Hf2CdC (R-3m)

Hf2CdC was derived from Hf2GaC (R-3m) by replacing Ga by Cd.

We optimised the atoms and lattice with plane-wave r2SCAN in our DFT code, keeping the symmetry. We then ran PBEsol+SOC (GPAW) on the result. For comparison we relaxed it with the hybrid HSE06 (our DFT code) and PBEsol (our DFT code).

Computing times, on virtual CPUs of a shared AMD EPYC server
Method | k-points | One run
r2SCAN (our DFT code) | 12×12×12 | 91 s on 1 CPU
r2SCAN (VASP) | 12×12×12 | not given
PBEsol (our DFT code) | 12×12×12 | 40 s on 1 CPU
PBEsol+SOC (GPAW) | 12×12×12 | not given
r2SCAN+rVV10 (our DFT code) | 12×12×12 | 41 s on 1 CPU
SCAN+rVV10 (VASP) | 12×12×12 | not given
HSE06 (our DFT code) | 10×10×10 | 31 s on 8 CPUs
RPA@r2SCAN (VASP) | n/a | not given
One run is the wall time to compute the 4-atom cell from scratch, at fixed geometry with those k-points, plus any analysis of its bands, orbitals and charges, which differs between methods. The RPA's time for a cell covers about twenty starts of its program, on the primitive cell and several k-meshes, which count as one run.

The formation energy's elemental references include diamond-cubic C. The Fermi velocity is from interpolated bands, which at times puts it 10 to 20% too low. HSE06 tends to make a metal's bands too wide and its moments too large, so a GGA is often nearer to measurement. The density of states is a broadened average over interpolated bands, and can be 20% or more from the value at the Fermi level itself.

The crystal is trigonal (R-3m). Its primitive cell in POSCAR format:
Hf2CdC
1.0
3.2811 0 0
1.6405 -2.8415 0
-1.6405 0.9472 -7.486
C Cd Hf
1 1 2
Direct
0.5 0.5 0.5
0 0 0
0.2217 0.2217 0.665
0.7783 0.7783 0.335

At 0 K, r2SCAN finds no imaginary vibration at the zone centre. The RPA's numerical error is about 5 meV per atom in a crystal with a clear gap and 15 in one without, or at times three times that, so it doesn't resolve smaller differences. In RPA@r2SCAN (VASP), at the r2SCAN geometry, this crystal's formation energy from the elements is −0.600 eV/atom.

Property | r2SCAN | HSE06 | PBEsol | PBEsol+SOC
Formation energy (eV/atom) | −0.676 | −0.656 | −0.623 | n/a
Volume per atom (Å³) | 17.45 | 17.61 | 17.02 | n/a
Bulk modulus (GPa) | n/a | 124 | 128 | n/a
Density of states at E_F (states/eV per atom) | 0.41 | 0.36 | 0.43 | 0.44
Highest phonon at Γ (cm⁻¹) | 593 | 607 | 607 | n/a
Mean Fermi velocity (10⁵ m/s) | 4.5 | 5.5 | 4.2 | 4.0

It has no band gap in r2SCAN, and the states at the Fermi level are mainly Hf d. It has none in HSE06 either.